Relaxed structures: TiTaAl6

In TiTaAl6, one Ti atom in 4 was replaced by Mg, Sc or Zr. All runs used one cell of 32 atoms, in which the atoms and the lattice relaxed.

Mg substituting for Ti in TiTaAl6 (Cmmm), 1 in 4, relaxed in PBEsol (VASP):
{"group": "Fmmm", "cell": {"a": 10.888, "b": 10.904, "c": 17.021}, "sites": [["Al", "8f", 0.25, 0.25, 0.25], ["Al", "8g", 0.2447, 0, 0.5], ["Al", "8h", 0, 0.2438, 0.5], ["Al", "8i", 0, 0, 0.2472], ["Al", "32p", 0.1234, 0.1237, 0.3747], ["Al", "32p", 0.1275, 0.1284, 0.1271], ["Mg", "4a", 0, 0, 0], ["Ta", "8d", 0.25, 0, 0.25], ["Ta", "8e", 0.25, 0.25, 0], ["Ti", "4b", 0, 0, 0.5], ["Ti", "8c", 0, 0.25, 0.25]]}

Sc substituting for Ti in TiTaAl6 (Cmmm), 1 in 4, relaxed in PBEsol (VASP):
{"group": "Fmmm", "cell": {"a": 10.842, "b": 10.847, "c": 17.179}, "sites": [["Al", "8f", 0.25, 0.25, 0.25], ["Al", "8g", 0.2458, 0, 0.5], ["Al", "8h", 0, 0.2461, 0.5], ["Al", "8i", 0, 0, 0.2486], ["Al", "32p", 0.1244, 0.1239, 0.3745], ["Al", "32p", 0.1264, 0.1262, 0.1263], ["Sc", "4a", 0, 0, 0], ["Ta", "8c", 0, 0.25, 0.25], ["Ta", "8e", 0.25, 0.25, 0], ["Ti", "4b", 0, 0, 0.5], ["Ti", "8d", 0.25, 0, 0.25]]}

Zr substituting for Ti in TiTaAl6 (Cmmm), 1 in 4, relaxed in PBEsol (VASP):
{"group": "Fmmm", "cell": {"a": 10.839, "b": 10.841, "c": 17.199}, "sites": [["Al", "8f", 0.25, 0.25, 0.25], ["Al", "8g", 0.2457, 0, 0.5], ["Al", "8h", 0, 0.2457, 0.5], ["Al", "8i", 0, 0, 0.2496], ["Al", "32p", 0.1247, 0.1242, 0.3745], ["Al", "32p", 0.1262, 0.1257, 0.1264], ["Ta", "8c", 0, 0.25, 0.25], ["Ta", "8e", 0.25, 0.25, 0], ["Ti", "4b", 0, 0, 0.5], ["Ti", "8d", 0.25, 0, 0.25], ["Zr", "4a", 0, 0, 0]]}
